Relaxed structures: Sc4ZrAg

Films of Sc4ZrAg were cut with (110) or (101) faces. Each has the bulk's composition, and bare surfaces. The in-plane lattice was held at the bulk's, and all atoms relaxed.

The (110) surface of Sc4ZrAg (P4/mmm), 9.0 Å film, relaxed in r2SCAN:
24
Lattice="13.2206 0 0 0 4.5764 0 0 0 19.7808" pbc="T T F"
Sc 4.787 2.288 6.528
Sc 8.433 2.288 6.528
Sc 2.258 0 6.569
Ag 6.61 0 6.613
Sc 10.963 0 6.569
Zr 0 2.288 6.719
Zr 0 0 8.715
Sc 4.687 0 8.707
Sc 8.534 0 8.707
Sc 2.321 2.288 8.663
Sc 10.9 2.288 8.663
Ag 6.61 2.288 8.771
Ag 6.61 0 11.01
Sc 2.321 0 11.118
Sc 10.9 0 11.118
Zr 0 2.288 11.066
Sc 4.687 2.288 11.074
Sc 8.534 2.288 11.074
Zr 0 0 13.062
Sc 2.258 2.288 13.212
Ag 6.61 2.288 13.167
Sc 10.963 2.288 13.212
Sc 4.787 0 13.253
Sc 8.433 0 13.253

The (110) surface of Sc4ZrAg (P4/mmm), 9.0 Å film, relaxed in PBEsol:
24
Lattice="12.9913 0 0 0 4.5064 0 0 0 19.7808" pbc="T T F"
Sc 2.188 0 6.592
Sc 10.803 0 6.592
Sc 4.695 2.253 6.559
Sc 8.296 2.253 6.559
Ag 6.496 0 6.676
Zr 0 2.253 6.795
Sc 4.554 0 8.731
Sc 8.437 0 8.731
Sc 2.279 2.253 8.678
Sc 10.712 2.253 8.678
Zr 0 0 8.769
Ag 6.496 2.253 8.79
Ag 6.496 0 10.99
Zr 0 2.253 11.012
Sc 2.279 0 11.103
Sc 10.712 0 11.103
Sc 4.554 2.253 11.05
Sc 8.437 2.253 11.05
Zr 0 0 12.986
Ag 6.496 2.253 13.105
Sc 4.695 0 13.221
Sc 8.296 0 13.221
Sc 2.188 2.253 13.189
Sc 10.803 2.253 13.189

The (101) surface of Sc4ZrAg (P4/mmm), 9.3 Å film, relaxed in r2SCAN:
18
Lattice="13.6108 0 0 0 3.236 0 0 0 21.4202" pbc="T T F"
Sc 1.473 1.618 6.603
Sc 8.698 0 6.69
Ag 6.281 1.618 7.494
Zr 12.629 0 7.604
Sc 3.884 0 8.542
Sc 10.097 1.618 8.877
Sc 1.009 1.618 9.487
Sc 7.376 0 9.572
Zr 12.045 0 10.71
Ag 5.239 1.618 10.71
Sc 3.103 0 11.849
Sc 9.47 1.618 11.933
Sc 0.382 1.618 12.543
Sc 6.594 0 12.878
Zr 11.461 0 13.816
Ag 4.197 1.618 13.927
Sc 1.78 0 14.731
Sc 9.006 1.618 14.817

The (101) surface of Sc4ZrAg (P4/mmm), 9.3 Å film, relaxed in PBEsol:
18
Lattice="13.3763 0 0 0 3.1865 0 0 0 21.4202" pbc="T T F"
Sc 8.541 0 6.702
Sc 1.53 1.593 6.697
Ag 6.167 1.593 7.534
Zr 12.471 0 7.668
Sc 3.807 0 8.584
Sc 9.965 1.593 8.851
Sc 7.3 0 9.591
Sc 1.003 1.593 9.555
Zr 11.837 0 10.71
Ag 5.149 1.593 10.71
Sc 2.998 0 11.829
Sc 9.296 1.593 11.866
Sc 0.333 1.593 12.569
Sc 6.492 0 12.836
Zr 11.204 0 13.752
Ag 4.131 1.593 13.886
Sc 1.757 0 14.718
Sc 8.768 1.593 14.723
